Crystal record: ZrIr2Ga (I4/mmm)

This crystal was modelled from TiIr2Ga (I4/mmm) by replacing Ti by Zr.

The geometry is from r2SCAN (500 eV cutoff) under symmetry constraints. Values from the hybrid HSE06 follow a separate relaxation.

Computing times, on virtual CPUs of a shared AMD EPYC server
Method | k-points | One run
r2SCAN | 13×13×13 | 52 s on 1 CPU
r2SCAN+SOC | 13×13×13 | 78 s on 2 CPUs
HSE06 | 11×11×11 | 44 s on 8 CPUs
HSE12s | 11×11×11 | 58 s on 8 CPUs
One run is the wall time to compute the 4-atom cell from scratch, at fixed geometry with those k-points, plus any analysis of its bands, orbitals and charges, which differs between methods.

The plasma energy is the unscreened one, from the bands' slopes on the Fermi surface, which was sampled on a fine grid of its own, and not on the k-mesh. It is not the plasmon's energy, which is shifted by transitions between bands. Among metals that have been measured, Drude fits to optical data mostly come within 10% of such values for simple and noble metals. They are up to about 40% lower for transition metals and their compounds, and lower still for strongly correlated ones. The mean over directions is a root mean square, and can be far from the value in any one direction: here the values in the basal plane and along c differ by a factor of up to 3.7. Spin-orbit coupling can matter with Ir: in tests on metals with 5d elements, it lowered the plasma energy by 5% typically and 17% at most. The resistivity is only the part that phonons cause in a perfect, ordered crystal, by the Boltzmann equation with harmonic phonons and no thermal expansion. In tests, half of 74 compounds measured 1.1 to 2 times r2SCAN's value, or 1.2 to 2.1 times PBEsol's, in part from their defects. A quarter measured more, carbides often several times as much, and a few about a third less than was computed. Spin-orbit coupling is left out, and can matter with Ir: in tests with Ta, W, Re, Ir and Pt, leaving it out put the resistivity 4 to 36% low. The mean over directions is the inverse of the mean conductivity, and is near a polycrystal's value. HSE06 tends to make a metal's bands too wide and its moments too large, so a GGA is often nearer to measurement.

data_ZrIr2Ga
_symmetry_space_group_name_H-M 'I4/mmm'
_symmetry_Int_Tables_number 139
_cell_length_a 4.199
_cell_length_b 4.199
_cell_length_c 7.169
_cell_angle_alpha 90
_cell_angle_beta 90
_cell_angle_gamma 90
loop_
_atom_site_label
_atom_site_fract_x
_atom_site_fract_y
_atom_site_fract_z
Zr1 0 0 0
Ga1 0 0 0.5
Ir1 0 0.5 0.25

At 0 K, r2SCAN finds no imaginary vibration in a supercell of 500 atoms.

Property | Method and value
Formation energy (eV/atom) | r2SCAN gives −0.834, HSE06 gives −0.964
Volume per atom (Å³) | r2SCAN gives 15.80, HSE06 gives 15.67
Resistivity from phonons at 300 K (mean over directions), in μΩ cm | r2SCAN gives 11.4
Drude plasma energy (mean over directions), in eV | r2SCAN gives 5.52

It has no band gap in r2SCAN. It has none in HSE06 or HSE12s either.